Relaxed structures: Mn2Rh6B

Films of Mn2Rh6B with (111) faces were cut to different thicknesses. Each has the bulk's composition, and bare surfaces. Indices refer to the conventional cell of the ordered crystal (Fm-3m). The in-plane lattice was held at the bulk's, and all atoms relaxed.

The (111) surface of Mn2Rh6B (Fm-3m), 4.5 Å film, spin-polarized, relaxed in r2SCAN:
9
Lattice="5.5423 0 0 -2.7711 4.7997 0 0 0 15.3205" pbc="T T F"
Mn 0 0 6.538
Rh 2.771 0.089 6.543
Rh 1.463 2.355 6.543
Rh 4.079 2.355 6.543
B 0 3.2 7.66
Rh 0 1.51 8.777
Mn 2.771 1.6 8.783
Rh -1.463 4.045 8.777
Rh 1.463 4.045 8.777

The (111) surface of Mn2Rh6B (Fm-3m), 4.5 Å film, spin-polarized, relaxed in PBEsol:
9
Lattice="5.4797 0 0 -2.7398 4.7455 0 0 0 15.3205" pbc="T T F"
Rh 2.74 0.093 6.545
Rh 1.45 2.326 6.545
Rh 4.029 2.326 6.545
Mn 0 0 6.576
B 0 3.164 7.66
Mn 2.74 1.582 8.745
Rh 0 1.489 8.775
Rh -1.45 4.001 8.775
Rh 1.45 4.001 8.775

The (111) surface of Mn2Rh6B (Fm-3m), 8.9 Å film, spin-polarized, relaxed in r2SCAN:
18
Lattice="5.5423 0 0 -2.7711 4.7997 0 0 0 19.7946" pbc="T T F"
Mn 0 0 6.542
Rh 2.771 0.074 6.511
Rh 1.45 2.363 6.511
Rh 4.093 2.363 6.511
B 0 3.2 7.616
Mn 2.771 1.6 8.731
Rh 0 1.551 8.837
Rh -1.428 4.024 8.837
Rh 1.428 4.024 8.837
Rh 1.343 0.775 10.958
Rh 4.199 0.775 10.958
Rh 2.771 3.249 10.958
Mn 0 3.2 11.063
B 2.771 1.6 12.179
Mn 0 0 13.252
Rh -1.321 2.437 13.284
Rh 1.321 2.437 13.284
Rh 0 4.726 13.284

The (111) surface of Mn2Rh6B (Fm-3m), 8.9 Å film, spin-polarized, relaxed in PBEsol:
18
Lattice="5.4797 0 0 -2.7398 4.7455 0 0 0 19.7946" pbc="T T F"
Rh 2.74 0.087 6.548
Rh 1.445 2.329 6.548
Rh 4.035 2.329 6.548
Mn 0 0 6.594
B 0 3.164 7.63
Mn 2.74 1.582 8.727
Rh 0 1.534 8.849
Rh -1.411 3.979 8.849
Rh 1.411 3.979 8.849
Rh 1.328 0.767 10.946
Rh 4.151 0.767 10.946
Rh 2.74 3.212 10.946
Mn 0 3.164 11.068
B 2.74 1.582 12.164
Mn 0 0 13.201
Rh -1.295 2.416 13.247
Rh 1.295 2.416 13.247
Rh 0 4.659 13.247

The (111) surface of Mn2Rh6B (Fm-3m), 13.4 Å film, spin-polarized, relaxed in r2SCAN:
27
Lattice="5.5423 0 0 -2.7711 4.7997 0 0 0 24.2688" pbc="T T F"
Mn 0 0 6.527
Rh 2.771 0.077 6.473
Rh 1.452 2.361 6.473
Rh 4.09 2.361 6.473
B 0 3.2 7.582
Mn 2.771 1.6 8.731
Rh 0 1.553 8.796
Rh -1.427 4.023 8.796
Rh 1.427 4.023 8.796
Rh 1.341 0.774 10.947
Rh 4.201 0.774 10.947
Rh 2.771 3.251 10.947
Mn 0 3.2 11.035
B 2.771 1.6 12.134
Mn 0 0 13.234
Rh -1.341 2.425 13.322
Rh 1.341 2.425 13.322
Rh 0 4.749 13.322
Rh 0 1.647 15.473
Mn 2.771 1.6 15.538
Rh -1.345 3.976 15.473
Rh 1.345 3.976 15.473
B 0 0 16.687
Mn 0 3.2 17.742
Rh 1.452 0.839 17.795
Rh 4.09 0.839 17.795
Rh 2.771 3.123 17.795

The (111) surface of Mn2Rh6B (Fm-3m), 13.4 Å film, spin-polarized, relaxed in PBEsol:
27
Lattice="5.4797 0 0 -2.7398 4.7455 0 0 0 24.2688" pbc="T T F"
Rh 2.74 0.09 6.547
Rh 1.447 2.328 6.547
Rh 4.032 2.328 6.547
Mn 0 0 6.585
B 0 3.164 7.627
Rh 0 1.531 8.835
Mn 2.74 1.582 8.752
Rh -1.414 3.98 8.835
Rh 1.414 3.98 8.835
Rh 1.323 0.764 10.964
Rh 4.156 0.764 10.964
Mn 0 3.164 11.037
Rh 2.74 3.218 10.964
B 2.74 1.582 12.134
Mn 0 0 13.232
Rh -1.323 2.4 13.304
Rh 1.323 2.4 13.304
Rh 0 4.692 13.304
Rh 0 1.633 15.434
Rh -1.325 3.929 15.434
Rh 1.325 3.929 15.434
Mn 2.74 1.582 15.516
B 0 0 16.642
Rh 1.447 0.836 17.722
Rh 4.032 0.836 17.722
Rh 2.74 3.074 17.722
Mn 0 3.164 17.684

The (111) surface of Mn2Rh6B (Fm-3m), 17.9 Å film, spin-polarized, relaxed in r2SCAN:
36
Lattice="5.5423 0 0 -2.7711 4.7997 0 0 0 28.7429" pbc="T T F"
Mn 0 0 6.501
Rh 2.771 0.076 6.451
Rh 1.451 2.362 6.451
Rh 4.091 2.362 6.451
B 0 3.2 7.56
Mn 2.771 1.6 8.706
Rh 0 1.553 8.775
Rh -1.426 4.023 8.775
Rh 1.426 4.023 8.775
Rh 1.336 0.771 10.923
Rh 4.207 0.771 10.923
Rh 2.771 3.257 10.923
Mn 0 3.2 11.01
B 2.771 1.6 12.107
Mn 0 0 13.242
Rh -1.339 2.427 13.279
Rh 1.339 2.427 13.279
Rh 0 4.746 13.279
Mn 2.771 1.6 15.5
Rh 0 1.654 15.464
Rh -1.339 3.973 15.464
Rh 1.339 3.973 15.464
B 0 0 16.636
Mn 0 3.2 17.733
Rh 1.435 0.829 17.82
Rh 4.107 0.829 17.82
Rh 2.771 3.142 17.82
Mn 0 0 20.037
Rh 2.771 0.047 19.968
Rh 1.426 2.376 19.968
Rh 4.116 2.376 19.968
B 0 3.2 21.182
Mn 2.771 1.6 22.241
Rh 0 1.524 22.292
Rh -1.451 4.038 22.292
Rh 1.451 4.038 22.292

The (111) surface of Mn2Rh6B (Fm-3m), 17.9 Å film, spin-polarized, relaxed in PBEsol:
36
Lattice="5.4797 0 0 -2.7398 4.7455 0 0 0 28.7429" pbc="T T F"
Rh 2.74 0.088 6.55
Rh 1.446 2.329 6.55
Rh 4.033 2.329 6.55
Mn 0 0 6.588
B 0 3.164 7.631
Rh 0 1.531 8.841
Mn 2.74 1.582 8.75
Rh -1.414 3.98 8.841
Rh 1.414 3.98 8.841
Rh 1.321 0.762 10.965
Rh 4.159 0.762 10.965
Mn 0 3.164 11.038
Rh 2.74 3.221 10.965
B 2.74 1.582 12.132
Mn 0 0 13.261
Rh -1.32 2.402 13.29
Rh 1.32 2.402 13.29
Rh 0 4.688 13.29
Rh 0 1.64 15.453
Mn 2.74 1.582 15.482
Rh -1.32 3.926 15.453
Rh 1.32 3.926 15.453
B 0 0 16.611
Mn 0 3.164 17.704
Rh 1.419 0.819 17.778
Rh 4.06 0.819 17.778
Rh 2.74 3.107 17.778
Rh 2.74 0.05 19.902
Rh 1.414 2.348 19.902
Rh 4.066 2.348 19.902
Mn 0 0 19.992
B 0 3.164 21.112
Rh 0 1.494 22.193
Mn 2.74 1.582 22.154
Rh -1.446 3.999 22.193
Rh 1.446 3.999 22.193
